Relaxed structures from a DFT study of P on F's site in YOF (R-3m)

They can include metastable forms and reference structures, such as a clean host or a free molecule. Learned potentials proposed many of the starting structures, and made any amorphous part.

A periodic cell (F21O22PY22, charge -2), relaxed in r2SCAN:
66
Lattice="7.5924 -6.5752 0 -7.5924 -2.1917 6.2998 -1.8981 -7.6711 -6.2998" pbc="T T T"
F 0.027 -8.802 -5.659
Y 3.789 -13.151 -4.616
Y -1.895 -9.891 -4.605
Y 1.924 -9.868 -4.578
O -1.891 -7.676 -4.208
O 3.828 -10.973 -4.06
O 0.02 -10.959 -4.025
O 1.846 -7.712 -3.997
O -1.87 -9.883 -2.366
O 1.97 -9.913 -2.364
O -3.794 -6.573 -2.378
O 0.005 -6.567 -2.361
O 5.69 -9.849 -2.323
O 0.055 -13.122 -2.24
O 3.78 -6.573 -2.217
Y -1.893 -7.687 -1.92
Y 3.827 -10.981 -1.756
Y -3.795 -10.931 -1.747
Y 0.032 -10.943 -1.743
Y -5.669 -7.673 -1.748
Y 1.88 -7.695 -1.741
Y 5.681 -7.687 -1.702
Y -0.033 -4.4 -1.732
F -3.995 -8.883 -0.875
F 0.227 -8.894 -0.847
F -1.898 -5.226 -0.794
F -5.676 -12.041 -0.683
F -1.892 -12.009 -0.699
F 1.942 -12.05 -0.664
F -7.562 -8.753 -0.674
F 3.765 -8.803 -0.689
F 1.864 -5.5 -0.661
F -0.056 -2.206 -0.656
P -1.901 -7.665 0.586
F -1.868 -14.205 0.666
F -0.007 -10.956 0.692
F -3.791 -10.938 0.705
F -5.679 -7.677 0.704
F 1.893 -7.681 0.719
F 5.631 -7.682 0.673
F -3.791 -4.385 0.721
F 0.003 -4.387 0.724
F 3.792 -4.384 0.691
Y -1.884 -12.02 1.736
Y -7.568 -8.755 1.693
Y 3.765 -8.787 1.733
Y -3.793 -8.759 1.817
Y -0.01 -8.759 1.817
Y -5.699 -5.476 1.759
Y -1.913 -5.476 1.811
Y 1.892 -5.487 1.764
O 1.907 -9.909 2.312
O -7.588 -6.573 2.289
O 3.793 -6.577 2.283
O -1.907 -3.217 2.31
O -1.901 -9.947 2.434
O -3.917 -6.508 2.457
O 0.109 -6.505 2.451
O -3.872 -2.217 3.96
O 0.001 -8.759 4.091
O -5.751 -5.46 4.091
O -1.903 -5.474 4.074
Y -3.828 -6.561 4.611
Y 0.019 -6.544 4.61
Y -5.706 -3.292 4.574
F -1.901 -7.656 5.637

A periodic cell (F21O22PY22), relaxed in r2SCAN:
66
Lattice="7.5924 -6.5752 0 -7.5924 -2.1917 6.2998 -1.8981 -7.6711 -6.2998" pbc="T T T"
F 0.015 -8.768 -5.596
Y 3.772 -13.159 -4.582
Y 1.916 -9.855 -4.585
Y -1.899 -9.839 -4.574
O -0.016 -10.986 -4.052
O 3.801 -10.989 -4.051
O -1.888 -7.641 -4.063
O 1.944 -7.667 -4.022
O -0.119 -13.228 -2.372
O 1.923 -9.899 -2.39
O -1.873 -9.838 -2.314
O 5.67 -9.831 -2.305
O -3.848 -6.621 -2.346
O 0.046 -6.609 -2.343
O -5.676 -9.797 -2.194
Y -0.002 -10.989 -1.805
Y 3.766 -10.969 -1.782
Y -1.869 -7.627 -1.823
Y 1.883 -7.723 -1.745
Y 5.674 -7.707 -1.698
Y -5.74 -7.635 -1.738
Y -0.06 -4.426 -1.7
Y -3.757 -10.851 -1.644
F -2.003 -5.384 -1.001
F 0.189 -9.012 -0.798
F 1.843 -12.064 -0.743
F -5.704 -12.042 -0.661
F -1.853 -12.012 -0.679
F 3.758 -8.785 -0.661
F -7.603 -8.744 -0.656
F -3.62 -8.678 -0.574
F 1.851 -5.527 -0.644
F -0.026 -2.198 -0.639
F -1.909 -14.238 0.636
F -3.777 -10.952 0.689
F -5.656 -7.654 0.68
F 5.657 -7.639 0.673
F -3.834 -4.393 0.66
F -0.124 -4.362 0.743
F 3.763 -4.399 0.683
F 0.044 -11.069 0.757
F 1.864 -7.739 0.781
P -1.222 -7.247 0.841
Y -1.911 -12.101 1.739
Y -7.542 -8.774 1.72
Y 1.829 -5.498 1.684
Y 0.102 -9.095 1.85
Y -3.688 -8.718 1.797
Y 3.768 -8.692 1.765
Y -5.718 -5.553 1.799
Y -2.148 -5.215 1.928
O -0.181 -6.652 2.192
O -1.889 -9.954 2.34
O -7.613 -6.617 2.325
O 3.738 -6.541 2.277
O 2.052 -9.972 2.399
O -3.877 -6.534 2.417
O -1.934 -3.093 2.37
O -3.786 -8.767 4.057
O 0.032 -8.803 4.06
O -5.752 -5.509 4.097
O -1.915 -5.4 4.108
Y -3.844 -6.587 4.643
Y -0.059 -6.602 4.603
Y -5.655 -3.311 4.649
F -1.914 -7.658 5.61

A periodic cell (F21O22PY22, charge +2), relaxed in r2SCAN:
66
Lattice="7.5924 -6.5752 0 -7.5924 -2.1917 6.2998 -1.8981 -7.6711 -6.2998" pbc="T T T"
F -0.004 -8.788 -5.632
Y 3.772 -13.15 -4.572
Y -1.865 -9.859 -4.573
Y 1.937 -9.866 -4.595
O 3.827 -11.004 -4.072
O -1.939 -7.667 -4.061
O 0.032 -10.955 -4.049
O 1.809 -7.698 -4
O -0.181 -13.257 -2.471
O 5.667 -9.667 -2.456
O 1.971 -9.916 -2.407
O -1.828 -9.823 -2.276
O -3.84 -6.542 -2.296
O -5.65 -9.797 -2.219
O -0.025 -6.652 -2.246
Y 0.019 -10.996 -1.82
Y 3.8 -10.921 -1.777
Y -1.96 -7.631 -1.825
Y -3.742 -10.881 -1.672
Y 1.888 -7.735 -1.74
Y -5.751 -7.637 -1.744
Y 5.697 -7.621 -1.661
Y -0.036 -4.401 -1.723
F 1.738 -12.075 -0.699
F -5.63 -12.039 -0.67
F -1.832 -12.031 -0.681
F -7.625 -8.749 -0.683
F 1.868 -5.522 -0.693
F -1.906 -5.362 -0.739
F 0.484 -9.144 -0.593
F 3.78 -8.767 -0.644
F -3.751 -8.713 -0.621
F -0.067 -2.253 -0.627
F -1.92 -14.255 0.604
F 5.678 -7.623 0.632
F -3.852 -4.415 0.609
F -5.758 -7.655 0.684
F 3.775 -4.398 0.657
F -3.717 -10.897 0.801
F 1.937 -7.622 0.83
F -0.039 -4.453 0.82
F -0.042 -11.038 0.965
P -1.564 -7.733 0.954
Y -1.912 -12.19 1.647
Y 1.945 -5.417 1.633
Y 0.436 -9.019 1.741
Y -7.637 -8.813 1.738
Y -4.04 -8.683 1.772
Y 3.877 -8.684 1.771
Y -5.744 -5.555 1.793
Y -2.122 -5.262 1.802
O -1.854 -9.123 1.872
O -0.513 -6.876 1.991
O -7.651 -6.68 2.344
O 3.799 -6.522 2.299
O -1.887 -3.151 2.342
O 2.188 -10 2.387
O -3.907 -6.521 2.399
O -3.795 -8.812 4
O 0.07 -8.846 3.97
O -1.88 -5.413 4.017
O -5.754 -5.502 4.092
Y -3.822 -6.572 4.592
Y -0.07 -6.63 4.561
Y -5.617 -3.314 4.647
F -1.914 -7.652 5.572

A periodic cell (F21O22PY22, charge +4), relaxed in r2SCAN:
66
Lattice="7.5924 -6.5752 0 -7.5924 -2.1917 6.2998 -1.8981 -7.6711 -6.2998" pbc="T T T"
F -0.015 -8.774 -5.662
Y -1.809 -9.768 -4.557
Y 3.801 -13.159 -4.507
Y 1.888 -9.949 -4.531
O 1.917 -14.186 -3.985
O 0.037 -10.959 -4
O 3.8 -11.008 -3.998
O -1.922 -7.645 -3.992
O 1.672 -7.824 -3.927
O -0.19 -13.249 -2.472
O 5.678 -9.644 -2.473
O -1.856 -9.829 -2.265
O 1.898 -9.914 -2.234
O -5.691 -9.822 -2.238
O -3.81 -6.556 -2.22
O -0.03 -6.568 -2.24
Y -0.034 -10.988 -1.766
Y 0.04 -4.379 -1.796
Y -3.77 -10.882 -1.688
Y 3.811 -10.914 -1.749
Y -5.746 -7.657 -1.736
Y 1.83 -7.717 -1.672
Y -1.916 -7.648 -1.732
Y 5.704 -7.63 -1.646
F -5.651 -12.083 -0.662
F -1.885 -12.063 -0.673
F 1.727 -12.134 -0.667
F -7.607 -8.718 -0.659
F 1.901 -5.477 -0.684
F -1.847 -5.234 -0.693
F 0.054 -2.288 -0.721
F -3.827 -8.779 -0.578
F 0.033 -8.818 -0.567
F 3.794 -8.759 -0.6
F -1.951 -14.272 0.636
F 5.748 -7.6 0.614
F 3.821 -4.414 0.634
F -3.83 -4.461 0.703
F -3.769 -10.997 0.807
F -5.7 -7.692 0.819
F 1.884 -7.61 0.832
F 0.056 -4.385 0.834
F -0.028 -10.994 0.871
P -1.922 -7.619 1.203
Y 2.005 -5.394 1.641
Y -1.924 -12.213 1.655
Y -4.197 -9.027 1.744
Y 0.381 -8.988 1.744
Y -7.681 -8.801 1.747
Y -5.744 -5.531 1.663
Y -1.899 -4.97 1.679
O -1.91 -9.112 1.805
Y 3.839 -8.644 1.772
O -3.209 -6.918 1.917
O -0.642 -6.918 1.908
O 2.115 -9.987 2.33
O -7.629 -6.621 2.279
O -1.866 -3.002 2.336
O -3.845 -8.831 3.943
O 0.067 -8.825 3.946
O -5.526 -5.634 3.857
O -1.888 -5.381 3.9
Y -3.71 -6.614 4.59
Y -0.052 -6.617 4.592
Y -5.602 -3.344 4.607
F -1.897 -7.65 5.543

A periodic cell (F21O22PY22, charge -1, atomic moments summing to 0.7 μB), relaxed in r2SCAN:
66
Lattice="7.5924 -6.5752 0 -7.5924 -2.1917 6.2998 -1.8981 -7.6711 -6.2998" pbc="T T T"
F 0.029 -8.802 -5.655
Y 3.776 -13.141 -4.631
Y -1.891 -9.899 -4.62
Y 1.921 -9.869 -4.576
O -1.901 -7.677 -4.224
O 3.829 -10.965 -4.061
O 0.014 -10.961 -4.028
O 1.837 -7.704 -3.989
O -1.872 -9.869 -2.364
O 1.966 -9.914 -2.36
O -3.796 -6.572 -2.385
O -0.01 -6.576 -2.359
O 5.688 -9.837 -2.317
O 0.046 -13.125 -2.245
O 3.771 -6.578 -2.219
Y -1.906 -7.684 -1.986
Y 3.822 -10.977 -1.759
Y -5.675 -7.675 -1.757
Y -3.796 -10.922 -1.731
Y 0.035 -10.946 -1.744
Y 1.87 -7.706 -1.727
Y 5.684 -7.673 -1.715
Y -0.033 -4.402 -1.734
F -3.982 -8.867 -0.861
F 0.219 -8.902 -0.82
F -1.903 -5.363 -0.768
F 1.948 -12.052 -0.666
F -5.672 -12.043 -0.681
F -1.892 -11.995 -0.693
F -7.558 -8.752 -0.671
F 3.761 -8.807 -0.689
F 1.852 -5.504 -0.662
F -0.052 -2.213 -0.662
P -1.896 -7.699 0.575
F -1.87 -14.191 0.664
F 0.006 -10.953 0.706
F -3.798 -10.921 0.714
F -5.68 -7.67 0.713
F 1.895 -7.679 0.726
F 5.632 -7.689 0.655
F -3.769 -4.398 0.724
F -0.02 -4.403 0.721
F 3.786 -4.383 0.686
Y -1.887 -12.007 1.726
Y 3.788 -8.783 1.729
Y -7.58 -8.748 1.685
Y -5.703 -5.473 1.758
Y 1.896 -5.479 1.763
Y -3.881 -8.744 1.85
Y 0.081 -8.749 1.852
Y -1.911 -5.451 1.862
O 1.93 -9.907 2.318
O -7.596 -6.57 2.293
O 3.794 -6.575 2.278
O -1.898 -3.236 2.316
O -1.898 -9.864 2.354
O -3.9 -6.516 2.447
O 0.094 -6.513 2.441
O -3.856 -2.214 3.963
O 0.017 -8.765 4.089
O -5.748 -5.469 4.085
O -1.901 -5.472 4.076
Y -3.836 -6.56 4.622
Y 0.029 -6.542 4.62
Y -5.687 -3.299 4.591
F -1.899 -7.659 5.621

A periodic cell (F21O22PY22, charge +1, atomic moments summing to 0.6 μB), relaxed in r2SCAN:
66
Lattice="7.5924 -6.5752 0 -7.5924 -2.1917 6.2998 -1.8981 -7.6711 -6.2998" pbc="T T T"
F 0.016 -8.765 -5.596
Y 3.767 -13.148 -4.589
Y 1.909 -9.87 -4.579
Y -1.895 -9.839 -4.592
O -0.013 -10.985 -4.054
O -1.901 -7.643 -4.076
O 3.803 -10.982 -4.046
O 1.918 -7.679 -4
O -0.143 -13.23 -2.388
O 1.918 -9.908 -2.369
O -1.87 -9.844 -2.328
O 5.671 -9.814 -2.315
O -3.85 -6.619 -2.347
O 0.023 -6.622 -2.308
O -5.671 -9.786 -2.185
Y -1.903 -7.649 -1.879
Y -0.006 -10.987 -1.798
Y 3.777 -10.97 -1.775
Y 1.879 -7.735 -1.726
Y 5.683 -7.686 -1.71
Y -5.753 -7.628 -1.74
Y -0.048 -4.409 -1.721
Y -3.755 -10.844 -1.632
F -1.966 -5.413 -0.964
F 0.158 -8.992 -0.773
F 1.84 -12.082 -0.733
F -5.696 -12.05 -0.659
F -1.855 -11.999 -0.661
F 3.752 -8.779 -0.651
F -0.009 -2.212 -0.652
F -7.611 -8.733 -0.646
F 1.835 -5.528 -0.637
F -3.568 -8.672 -0.541
F -1.916 -14.226 0.643
F -3.799 -10.944 0.707
F -5.655 -7.686 0.687
F 5.661 -7.633 0.657
F -3.829 -4.392 0.654
F 3.76 -4.405 0.679
F 0.062 -11.076 0.764
F 1.831 -7.73 0.799
F -0.141 -4.396 0.762
P -1.216 -7.233 0.861
Y -1.911 -12.082 1.738
Y -7.561 -8.775 1.726
Y 1.868 -5.467 1.68
Y 0.165 -9.114 1.836
Y -3.797 -8.778 1.809
Y 3.778 -8.674 1.759
Y -5.695 -5.575 1.783
Y -2.149 -5.157 1.938
O -0.255 -6.693 2.147
O -1.883 -9.877 2.297
O -7.61 -6.62 2.321
O 3.737 -6.53 2.276
O 2.077 -9.987 2.394
O -3.82 -6.569 2.382
O -1.937 -3.066 2.373
O 0.056 -8.795 4.04
O -3.805 -8.78 4.057
O -5.722 -5.526 4.071
O -1.899 -5.388 4.1
Y -3.829 -6.593 4.63
Y -0.054 -6.6 4.644
Y -5.637 -3.316 4.654
F -1.912 -7.659 5.597

A periodic cell (F21O22PY22, charge +3, atomic moments summing to 0.7 μB), relaxed in r2SCAN:
66
Lattice="7.5924 -6.5752 0 -7.5924 -2.1917 6.2998 -1.8981 -7.6711 -6.2998" pbc="T T T"
F 0.007 -8.797 -5.626
Y 3.762 -13.136 -4.564
Y 1.924 -9.883 -4.572
Y -1.849 -9.85 -4.568
O -1.947 -7.662 -4.07
O 0.038 -10.959 -4.029
O 3.813 -10.992 -4.045
O 1.784 -7.719 -3.975
O -0.194 -13.258 -2.472
O 5.677 -9.665 -2.445
O 1.935 -9.906 -2.339
O -1.843 -9.824 -2.281
O -3.851 -6.534 -2.285
O -5.649 -9.795 -2.204
O -0.034 -6.64 -2.241
Y -1.974 -7.629 -1.865
Y 0 -10.987 -1.801
Y 3.797 -10.911 -1.764
Y -3.742 -10.887 -1.666
Y 1.876 -7.73 -1.72
Y -5.764 -7.634 -1.743
Y -0.018 -4.403 -1.73
Y 5.699 -7.643 -1.605
F -5.606 -12.05 -0.673
F 1.721 -12.085 -0.67
F -1.84 -12.032 -0.661
F -7.643 -8.762 -0.677
F 1.889 -5.541 -0.696
F -1.906 -5.354 -0.714
F 0.285 -9.018 -0.568
F -3.735 -8.702 -0.601
F 3.781 -8.744 -0.628
F -0.033 -2.253 -0.636
F -1.929 -14.251 0.625
F -3.851 -4.384 0.617
F 3.782 -4.392 0.644
F -5.77 -7.69 0.688
F 5.689 -7.629 0.655
F -3.72 -10.9 0.824
F -0.03 -4.442 0.83
P -1.602 -7.705 0.934
F 1.926 -7.642 0.851
F -0.031 -11.026 0.984
Y 1.967 -5.403 1.627
Y -1.906 -12.205 1.666
O -1.842 -9.085 1.714
Y -7.65 -8.816 1.741
Y 0.476 -9.046 1.777
Y -4.095 -8.761 1.751
Y 3.874 -8.664 1.789
O -0.528 -6.908 1.843
Y -5.712 -5.579 1.778
Y -2.093 -5.171 1.763
O -7.634 -6.678 2.338
O -3.827 -6.569 2.308
O 3.797 -6.512 2.3
O -1.887 -3.127 2.349
O -5.394 -3.441 2.403
O 0.052 -8.841 3.946
O -3.769 -8.839 3.959
O -1.842 -5.428 3.966
O -5.705 -5.538 4.065
Y -3.777 -6.594 4.549
Y -0.052 -6.628 4.613
Y -5.602 -3.334 4.66
F -1.912 -7.657 5.581

A periodic cell (F21O22PY22, charge +6), relaxed in r2SCAN:
66
Lattice="7.5924 -6.5752 0 -7.5924 -2.1917 6.2998 -1.8981 -7.6711 -6.2998" pbc="T T T"
F 0.142 -8.862 -5.597
Y 3.796 -13.14 -4.458
Y 1.884 -9.904 -4.454
Y -1.815 -9.821 -4.517
O -0.005 -11.018 -3.965
O 3.809 -10.947 -3.974
O -1.895 -7.658 -3.988
O 1.85 -7.694 -3.86
O -0.171 -13.278 -2.38
O 5.706 -9.682 -2.379
O -1.848 -9.809 -2.282
O -0.029 -6.514 -2.272
O 1.839 -9.904 -2.223
O -5.655 -9.806 -2.24
O -3.835 -6.538 -2.234
Y -0.05 -11.026 -1.755
Y -5.738 -7.616 -1.761
Y -1.914 -7.607 -1.763
Y 0.037 -4.338 -1.817
Y 3.762 -10.921 -1.749
Y -3.72 -10.766 -1.7
Y 1.718 -7.749 -1.669
Y -1.874 -14.274 -1.462
Y 5.711 -7.704 -1.465
F 0.13 -2.009 -0.86
F -5.428 -12.127 -0.817
F -2.086 -12.123 -0.773
F -7.808 -9.008 -0.757
F 3.729 -8.511 -0.772
F -1.901 -5.365 -0.801
F 1.809 -12.088 -0.668
F -3.749 -8.705 -0.715
F -0.071 -8.735 -0.694
F 2.076 -5.656 -0.726
F -5.814 -7.719 0.644
F 0.094 -4.333 0.598
F -3.783 -10.969 0.742
F -0.079 -11.02 0.692
F -3.85 -4.268 0.659
F -1.848 -14.197 0.778
F 5.733 -7.805 0.762
F 1.887 -7.676 0.793
F 3.745 -4.337 0.774
Y -1.891 -5.145 1.405
Y 0.241 -8.956 1.508
Y -4.099 -8.904 1.481
Y -1.927 -12.112 1.722
O -1.935 -9.088 1.744
O -0.682 -6.946 1.724
Y -5.713 -5.513 1.684
Y 1.941 -5.463 1.697
Y -7.631 -8.78 1.783
Y 3.816 -8.71 1.815
O -3.203 -6.899 1.77
O -7.571 -6.537 2.283
O 3.786 -6.541 2.293
O 1.933 -9.948 2.426
O -1.86 -3.265 2.409
P -1.916 -7.647 2.697
O -0.637 -8.404 3.638
O -3.18 -8.41 3.657
O -1.888 -6.205 3.654
O -5.497 -5.64 3.929
Y -5.433 -3.442 4.641
Y -3.781 -6.609 4.849
F -1.89 -7.699 5.861

A periodic cell (F21O22PY22, charge +5, atomic moments summing to 0.6 μB), relaxed in r2SCAN:
66
Lattice="7.5924 -6.5752 0 -7.5924 -2.1917 6.2998 -1.8981 -7.6711 -6.2998" pbc="T T T"
F 0.176 -8.823 -5.602
Y 3.812 -13.129 -4.476
Y 1.902 -9.893 -4.456
Y -1.811 -9.818 -4.54
O 0.001 -11.008 -3.987
O 3.812 -10.943 -3.978
O -1.892 -7.665 -3.988
O 1.864 -7.692 -3.828
O -0.175 -13.267 -2.387
O -1.852 -9.818 -2.286
O 5.638 -9.809 -2.265
O -3.833 -6.57 -2.251
O -0.027 -6.536 -2.261
O 1.834 -9.911 -2.217
O -5.658 -9.8 -2.25
Y -0.055 -11.022 -1.766
Y -5.744 -7.628 -1.776
Y -1.908 -7.626 -1.754
Y 0.031 -4.338 -1.81
Y 3.748 -10.964 -1.741
Y -3.737 -10.768 -1.71
Y 1.712 -7.764 -1.629
Y 5.791 -7.743 -1.551
Y -1.893 -14.232 -1.442
F -5.448 -12.115 -0.822
F -2.099 -12.098 -0.764
F -7.849 -9.02 -0.798
F 3.748 -8.455 -0.782
F -1.906 -5.452 -0.776
F 1.824 -12.113 -0.677
F -0.078 -8.757 -0.656
F -3.753 -8.71 -0.709
F 2.079 -5.653 -0.725
F 0.148 -2.078 -0.715
F -0.063 -11.057 0.604
F -5.842 -7.74 0.622
F 0.091 -4.376 0.611
F -3.826 -4.257 0.614
F 5.757 -7.765 0.717
F -1.83 -14.18 0.789
F -3.783 -10.952 0.755
F 1.854 -7.677 0.816
F 3.744 -4.329 0.767
Y -1.907 -5.137 1.406
Y -4.116 -8.883 1.491
Y 0.218 -9.03 1.588
O -1.968 -9.057 1.747
O -0.713 -6.953 1.698
Y -5.76 -5.489 1.703
Y 1.936 -5.466 1.689
Y -1.873 -12.066 1.799
Y -7.627 -8.801 1.792
Y 3.841 -8.683 1.768
O -3.24 -6.869 1.79
O -7.577 -6.597 2.289
O 3.789 -6.521 2.279
O 2.063 -9.923 2.357
O -1.851 -3.237 2.387
P -1.922 -7.619 2.69
O -0.646 -8.32 3.641
O -1.896 -6.138 3.648
O -3.164 -8.393 3.67
O -5.497 -5.645 3.929
Y -5.476 -3.447 4.582
Y -3.773 -6.603 4.843
F -1.875 -7.659 5.854

A periodic cell (F21O22PY22, charge +2), relaxed in r2SCAN:
66
Lattice="7.5924 -6.5752 0 -7.5924 -2.1917 6.2998 -1.8981 -7.6711 -6.2998" pbc="T T T"
F 0.001 -8.734 -5.651
Y 3.784 -13.16 -4.569
Y 1.865 -9.908 -4.57
Y -1.844 -9.741 -4.624
O -0.011 -10.963 -4.046
O 3.744 -10.993 -4
O 1.868 -7.755 -3.998
O -1.879 -7.614 -4.042
O -0.142 -13.204 -2.42
O -1.853 -9.826 -2.36
O -5.693 -9.787 -2.264
O -3.822 -6.608 -2.297
O 0.028 -6.574 -2.328
O 5.69 -10.004 -2.198
O 1.833 -9.881 -2.239
Y -0.061 -10.994 -1.779
Y 3.741 -10.995 -1.751
Y 5.706 -7.734 -1.775
Y -5.772 -7.632 -1.769
Y -1.881 -7.635 -1.831
Y 0.078 -4.41 -1.787
Y -3.768 -10.803 -1.717
Y 1.881 -7.681 -1.732
F 0.075 -2.219 -0.773
F -5.744 -12.066 -0.685
F 1.854 -12.139 -0.728
F -7.577 -8.704 -0.679
F 3.747 -8.73 -0.659
F 1.906 -5.508 -0.683
F -1.869 -12.032 -0.649
F -1.883 -5.681 -0.553
F -3.511 -8.694 -0.527
F -0.221 -8.683 -0.547
F -1.894 -14.286 0.645
F -3.859 -11.044 0.631
F 0.12 -11.034 0.636
F 5.725 -7.599 0.577
F -3.835 -4.364 0.65
F 3.745 -4.386 0.662
F 0.023 -4.325 0.671
F -5.55 -7.707 0.757
F 1.757 -7.65 0.799
Y -1.902 -4.955 1.6
Y -1.911 -12.236 1.735
Y -3.814 -9.052 1.696
Y 0.034 -9.037 1.688
Y -7.551 -8.775 1.693
Y 3.732 -8.642 1.716
Y -5.677 -5.528 1.685
Y 1.911 -5.43 1.658
O -0.499 -6.649 2.144
O -3.326 -6.639 2.158
O -1.915 -2.966 2.25
O -1.877 -10.195 2.265
O 1.96 -9.935 2.286
O -7.545 -6.594 2.256
O 3.756 -6.514 2.261
P -1.904 -7.465 2.678
O -5.566 -5.581 3.892
O -3.831 -8.807 3.954
O 0.054 -8.786 3.956
O -1.886 -5.174 3.953
Y -5.644 -3.31 4.545
Y -0.114 -6.56 4.605
Y -3.672 -6.547 4.604
F -1.918 -7.583 5.715

A periodic cell (F21O22PY22, charge +1, atomic moments summing to 0.6 μB), relaxed in r2SCAN:
66
Lattice="7.5924 -6.5752 0 -7.5924 -2.1917 6.2998 -1.8981 -7.6711 -6.2998" pbc="T T T"
F 0.033 -8.733 -5.592
Y 3.791 -13.118 -4.58
Y -1.875 -9.813 -4.578
Y 1.928 -9.836 -4.564
O -1.883 -7.618 -4.068
O 3.822 -10.95 -4.042
O 0.014 -10.948 -4.039
O 1.926 -7.651 -3.984
O -0.144 -13.211 -2.399
O 1.945 -9.882 -2.357
O -1.847 -9.812 -2.31
O 5.683 -9.789 -2.298
O -3.821 -6.573 -2.334
O 0.031 -6.588 -2.291
O -5.659 -9.766 -2.184
Y -1.891 -7.616 -1.867
Y 0.017 -10.957 -1.781
Y 3.799 -10.94 -1.759
Y 1.895 -7.703 -1.718
Y 5.696 -7.657 -1.697
Y -5.727 -7.608 -1.727
Y -0.03 -4.378 -1.711
Y -3.738 -10.822 -1.63
F -1.934 -5.353 -0.899
F 0.214 -8.959 -0.752
F 1.845 -12.066 -0.724
F -5.67 -12.026 -0.649
F -1.84 -11.975 -0.65
F -7.584 -8.694 -0.635
F 3.759 -8.735 -0.63
F -3.611 -8.644 -0.568
F 1.856 -5.5 -0.633
F 0 -2.205 -0.627
F -1.898 -14.202 0.65
F -3.78 -10.903 0.717
F -5.642 -7.656 0.714
F 5.682 -7.602 0.669
F -3.822 -4.36 0.663
F 3.771 -4.38 0.693
F 0.072 -11.041 0.77
F 1.838 -7.675 0.844
F -0.097 -4.4 0.81
P -1.333 -7.301 0.865
Y -7.547 -8.743 1.739
Y 1.902 -5.429 1.683
Y -1.894 -12.047 1.75
Y -3.786 -8.748 1.822
Y 3.796 -8.649 1.772
Y -5.682 -5.54 1.796
Y 0.18 -9.074 1.855
Y -2.118 -5.146 1.919
O -0.345 -6.742 2.12
O -1.867 -9.856 2.328
O -7.598 -6.587 2.336
O 3.771 -6.499 2.296
O 2.088 -9.956 2.403
O -3.815 -6.529 2.404
O -1.917 -3.048 2.375
O 0.078 -8.769 4.065
O -3.791 -8.748 4.064
O -5.709 -5.49 4.088
O -1.874 -5.357 4.094
Y -3.809 -6.557 4.632
Y -0.043 -6.576 4.655
Y -5.62 -3.288 4.665
F -1.903 -7.624 5.608

A periodic cell (F21O22PY22, charge +1, atomic moments summing to 0.6 μB), relaxed in r2SCAN:
66
Lattice="7.5924 -6.5752 0 -7.5924 -2.1917 6.2998 -1.8981 -7.6711 -6.2998" pbc="T T T"
F 0.014 -8.763 -5.594
Y 3.769 -13.147 -4.588
Y 1.908 -9.867 -4.576
Y -1.895 -9.84 -4.592
O -0.009 -10.982 -4.051
O -1.902 -7.644 -4.071
O 3.804 -10.978 -4.045
O 1.918 -7.676 -3.999
O -0.124 -13.221 -2.373
O 1.916 -9.902 -2.364
O -1.873 -9.847 -2.329
O 5.675 -9.805 -2.32
O -3.849 -6.619 -2.347
O 0.023 -6.623 -2.307
O -5.671 -9.787 -2.182
Y -1.905 -7.653 -1.878
Y -0.004 -10.987 -1.795
Y 3.777 -10.964 -1.777
Y 1.878 -7.734 -1.721
Y 5.686 -7.68 -1.713
Y -5.748 -7.628 -1.737
Y -0.046 -4.407 -1.723
Y -3.758 -10.845 -1.632
F -1.974 -5.415 -0.981
F 0.136 -8.998 -0.771
F 1.851 -12.076 -0.726
F -5.702 -12.048 -0.655
F -1.856 -12.001 -0.661
F 3.757 -8.78 -0.653
F -0.002 -2.212 -0.657
F -7.614 -8.735 -0.646
F 1.837 -5.525 -0.633
F -3.561 -8.668 -0.535
F -1.914 -14.226 0.648
F -3.8 -10.944 0.707
F -5.657 -7.687 0.686
F 5.667 -7.634 0.655
F -3.823 -4.389 0.657
F 3.765 -4.403 0.678
F 0.064 -11.078 0.765
F 1.845 -7.733 0.795
P -1.084 -7.137 0.839
F -0.135 -4.379 0.762
Y -1.91 -12.08 1.738
Y -7.563 -8.775 1.728
Y 1.88 -5.462 1.689
Y 0.166 -9.114 1.836
Y -3.8 -8.78 1.807
Y 3.779 -8.675 1.76
Y -5.693 -5.575 1.781
Y -2.152 -5.158 1.945
O -0.204 -6.661 2.198
O -1.883 -9.858 2.279
O -7.608 -6.62 2.321
O 3.743 -6.53 2.277
O 2.076 -9.988 2.393
O -3.807 -6.579 2.367
O -1.937 -3.067 2.376
O 0.053 -8.796 4.041
O -3.807 -8.781 4.059
O -5.714 -5.531 4.065
O -1.906 -5.388 4.109
Y -3.825 -6.596 4.629
Y -0.046 -6.597 4.641
Y -5.64 -3.316 4.651
F -1.908 -7.658 5.597
